Computed properties of HgMg4S3Se2 (R3m)

HgMg4S3Se2 was derived from HgZn4S3Se2 (R3m; itself made from ZnS by substitution) by replacing Zn by Mg.

PBEsol: plane-wave DFT (VASP), gave the structure
HSE06: hybrid DFT (VASP), at the PBEsol geometry
MACE-MPA-0: machine-learned potential, relaxed for itself

Computing times, on virtual CPUs of a shared Intel Xeon server
Method | k-points | One run
PBEsol (VASP) | 9×9×2 | 3.5 min on 1 CPU
HSE06 (VASP) | 5×5×1 | 4 min on 4 CPUs
MACE-MPA-0 | n/a | under 1 s on 1 CPU
One run is the wall time to compute the 10-atom cell from scratch, at fixed geometry with those k-points, plus any analysis of its bands, orbitals and charges, which differs between methods.

Spin-orbit coupling is left out of the properties listed below, though the crystal holds Hg. The formation energy's elemental references include the S8 molecule.

The crystal is trigonal (R3m). Its primitive cell in extended XYZ format, in Å:
10
Lattice="-4.1085 0 0 -2.0542 3.5581 0 2.0543 -1.186 -16.7498" pbc="T T T"
S 0 0 -2.414
S -4.108 2.372 -9.349
S -2.054 1.186 -15.977
Mg -4.108 2.372 -16.714
Mg -2.054 1.186 -3.144
Mg 0 0 -10.034
Mg -2.054 1.186 -13.527
Se -2.054 1.186 -5.719
Se 0 0 -12.611
Hg -4.108 2.372 -6.823

Hg has 1 S at 2.53 and 3 Se at 2.62 Å.

At 0 K, MACE-MPA-0 finds no imaginary vibration in a supercell of 40 atoms.

Property | Method and value
Band gap (eV) | PBEsol gives 0.84, HSE06 gives 1.81
Formation energy (eV/atom) | PBEsol gives −1.100, MACE-MPA-0 gives −1.108
Volume per atom (Å³) | PBEsol gives 24.49, MACE-MPA-0 gives 25.57
Bulk modulus (GPa) | MACE-MPA-0 gives 50
Harmonic-mean electron mass (m_e) | PBEsol gives 0.145
Harmonic-mean hole mass (m_e) | PBEsol gives 0.32

In PBEsol the gap is direct; the valence edge is mainly Se p. Local-orbital LDA in the program CP2K has no result, as its relaxation didn't settle in 14 steps.